Crystal record: VMn2Rh3Ge3 (Ima2)

The starting structure is that of MnRhGe (Ima2), with the Mn on one of its sites replaced by V.

Method
VASP relaxed the atoms and the lattice in PBE, with PBE PAW potentials (V_pv, Mn_pv, Ge_d, Rh_pv), a 520 eV cutoff, Gaussian smearing of 0.1 eV and 5×5×5 k-points along the computed cell's own vectors. The spins are collinear and spin–orbit coupling is left out, so no moment has an orbital part. An atom's moment is the part within a sphere round it, so the atoms' moments needn't add up to the cell's. In a test, such moments on V to Ni lay typically 0.2 to 0.4 μB from measured ordered moments. In a test, a search of spin orders like the one below ended with antiparallel spins for three in four known antiferromagnets, and with parallel ones for seven in eight ferromagnets.

Computing times, on virtual CPUs of a shared Intel Xeon server
Method | k-points | Work | Runs | Total CPU time
PBE (VASP) | 5×5×5 | 1 cell of 18 atoms, relaxed | 6 | 6.4 h
A total includes any relaxation, mostly from another method's geometry, and further runs for band edges, spin states, other properties or references, whose cells and meshes can differ.

A machine-learned potential finds that the relaxed structure, once disturbed, distorts and gains about 6 meV per atom or more. The PBE formation energy is against the pure elements, each relaxed by the same method, and has no fitted corrections. In a test on known compounds, such values lay typically 0.05 eV per atom from measured enthalpies, and over 0.18 in one case of ten. It doesn't show whether the crystal is stable against other compounds.

Structure
The crystal is orthorhombic (Ima2). Its 18-atom cell in POSCAR format:
VMn2Rh3Ge3
1.0
-3.595 5.602 3.2965
3.595 -5.602 3.2965
3.595 5.602 -3.2965
V Mn Ge Rh
2 4 6 6
Direct
0.9266 0.6659 0.7607
0.9052 0.1659 0.2393
0.1021 0.043 0.559
0.484 0.543 0.441
0.4887 0.0171 0.9715
0.0456 0.5171 0.0285
0.5413 0.2575 0.7839
0.162 0.4848 0.6584
0.8264 0.5037 0.3416
0.4736 0.7575 0.2161
0.162 0.0037 0.1773
0.8264 0.9848 0.8227
0.2426 0.7426 0.5
0.2426 0.2426 0
0.7555 0.6669 0.1656
0.5013 0.1669 0.4114
0.7555 0.0899 0.5886
0.5013 0.5899 0.8344

Spin moments in μB, in the same order of atoms:
PBE: 1.23 1.23 3.58 3.58 3.55 3.55 −0.03 −0.08 −0.08 −0.03 −0.08 −0.08 0.26 0.26 0.27 0.27 0.27 0.27

Results
Net spin moment of the 18-atom cell: PBE gives 18.40 μB
Formation energy: PBE gives −0.337 eV/atom
Volume: PBE gives 14.75 Å³ per atom

In PBE the state given has parallel spins, and no gap or one of under 0.1 eV. Its spins started with sizes of 2.5 μB on V and 4 μB on Mn. The crystal was first relaxed from a start with parallel spins, and two other patterns of signs were then tried at that geometry. The first state is the one given. The nearest other had antiparallel spins that don't cancel, with a net moment of 11.22 μB for this cell, and lay 14 meV per atom of Mn or V above it. An order that wasn't tried may lie lower. The relaxation kept the symmetry of the atoms and their starting spins. Any distortions of under 0.02 Å were then averaged out.